Relaxed structures: Ti5Ru4Al

One point defect at a time was put into Ti5Ru4Al: Al vacancy; Ti-on-Al antisite; H interstitial. The perfect cell has 40 atoms. Its lattice was held, and the atoms relaxed.

A neutral Al vacancy in Ti5Ru4Al (P4/mmm), 40-atom cell, relaxed in r2SCAN:
{"group": "I4/mmm", "cell": {"a": 6.165, "c": 30.933}, "sites": [["Al", "2a", 0, 0, 0], ["Al", "4c", 0, 0.5, 0], ["Ru", "4e", 0, 0, 0.0993], ["Ru", "4e", 0, 0, 0.2], ["Ru", "4e", 0, 0, 0.2992], ["Ru", "4e", 0, 0, 0.3981], ["Ru", "8g", 0, 0.5, 0.1], ["Ru", "8g", 0, 0.5, 0.2003], ["Ti", "8f", 0.25, 0.25, 0.25], ["Ti", "16m", 0.2412, 0.2412, 0.4481], ["Ti", "16m", 0.2489, 0.2489, 0.1506]]}

A neutral Al vacancy in Ti5Ru4Al (P4/mmm), 40-atom cell, relaxed in PBEsol:
{"group": "I4/mmm", "cell": {"a": 6.119, "c": 30.824}, "sites": [["Al", "2a", 0, 0, 0], ["Al", "4c", 0, 0.5, 0], ["Ru", "4e", 0, 0, 0.0994], ["Ru", "4e", 0, 0, 0.2001], ["Ru", "4e", 0, 0, 0.2992], ["Ru", "4e", 0, 0, 0.3978], ["Ru", "8g", 0, 0.5, 0.1003], ["Ru", "8g", 0, 0.5, 0.2003], ["Ti", "8f", 0.25, 0.25, 0.25], ["Ti", "16m", 0.2412, 0.2412, 0.4478], ["Ti", "16m", 0.2489, 0.2489, 0.1508]]}

A neutral Ti-on-Al antisite in Ti5Ru4Al (P4/mmm), 40-atom cell, relaxed in r2SCAN:
{"group": "I4/mmm", "cell": {"a": 6.165, "c": 30.933}, "sites": [["Al", "2a", 0, 0, 0], ["Al", "4c", 0, 0.5, 0], ["Ru", "4e", 0, 0, 0.1024], ["Ru", "4e", 0, 0, 0.2008], ["Ru", "4e", 0, 0, 0.299], ["Ru", "4e", 0, 0, 0.3973], ["Ru", "8g", 0, 0.5, 0.1017], ["Ru", "8g", 0, 0.5, 0.2008], ["Ti", "2b", 0, 0, 0.5], ["Ti", "8f", 0.25, 0.25, 0.25], ["Ti", "16m", 0.2484, 0.2484, 0.4459], ["Ti", "16m", 0.25, 0.25, 0.3484]]}

A neutral Ti-on-Al antisite in Ti5Ru4Al (P4/mmm), 40-atom cell, relaxed in PBEsol:
{"group": "I4/mmm", "cell": {"a": 6.119, "c": 30.824}, "sites": [["Al", "2a", 0, 0, 0], ["Al", "4c", 0, 0.5, 0], ["Ru", "4e", 0, 0, 0.1026], ["Ru", "4e", 0, 0, 0.2008], ["Ru", "4e", 0, 0, 0.299], ["Ru", "4e", 0, 0, 0.3973], ["Ru", "8g", 0, 0.5, 0.1019], ["Ru", "8g", 0, 0.5, 0.2008], ["Ti", "2b", 0, 0, 0.5], ["Ti", "8f", 0.25, 0.25, 0.25], ["Ti", "16m", 0.2483, 0.2483, 0.4457], ["Ti", "16m", 0.25, 0.25, 0.1517]]}

A neutral H interstitial in Ti5Ru4Al (P4/mmm), 40-atom cell, relaxed in r2SCAN:
{"group": "Imm2", "cell": {"a": 6.165, "b": 30.933, "c": 6.165}, "sites": [["Al", "4c", 0.2454, 0, 0.2568], ["Al", "4c", 0.2455, 0, 0.7479], ["H", "2b", 0, 0.5, 0.5038], ["Ru", "8e", 0.2494, 0.102, 0.253], ["Ru", "8e", 0.2494, 0.102, 0.7517], ["Ru", "8e", 0.2499, 0.2992, 0.2524], ["Ru", "8e", 0.2499, 0.2992, 0.7523], ["Ti", "4d", 0, 0.0539, 0.0023], ["Ti", "4d", 0, 0.056, 0.5024], ["Ti", "4d", 0, 0.1518, 0.0023], ["Ti", "4d", 0, 0.1522, 0.5023], ["Ti", "4d", 0, 0.25, 0.0023], ["Ti", "4d", 0, 0.2502, 0.5023], ["Ti", "4d", 0, 0.3482, 0.0023], ["Ti", "4d", 0, 0.3485, 0.5023], ["Ti", "4d", 0, 0.4448, 0.5023], ["Ti", "4d", 0, 0.4461, 0.0023]]}

A neutral H interstitial in Ti5Ru4Al (P4/mmm), 40-atom cell, relaxed in PBEsol:
{"group": "Imm2", "cell": {"a": 6.119, "b": 30.824, "c": 6.119}, "sites": [["Al", "4c", 0.2462, 0, 0.7486], ["Al", "4c", 0.2463, 0, 0.2561], ["H", "2b", 0, 0.5, 0.5025], ["Ru", "8e", 0.2492, 0.1024, 0.7516], ["Ru", "8e", 0.2492, 0.1024, 0.2531], ["Ru", "8e", 0.2499, 0.2991, 0.2524], ["Ru", "8e", 0.2499, 0.2991, 0.7523], ["Ti", "4d", 0, 0.0544, 0.0024], ["Ti", "4d", 0, 0.0562, 0.5024], ["Ti", "4d", 0, 0.152, 0.0024], ["Ti", "4d", 0, 0.1524, 0.5024], ["Ti", "4d", 0, 0.25, 0.0024], ["Ti", "4d", 0, 0.2502, 0.5024], ["Ti", "4d", 0, 0.348, 0.0024], ["Ti", "4d", 0, 0.3483, 0.5024], ["Ti", "4d", 0, 0.4443, 0.5023], ["Ti", "4d", 0, 0.4456, 0.0024]]}
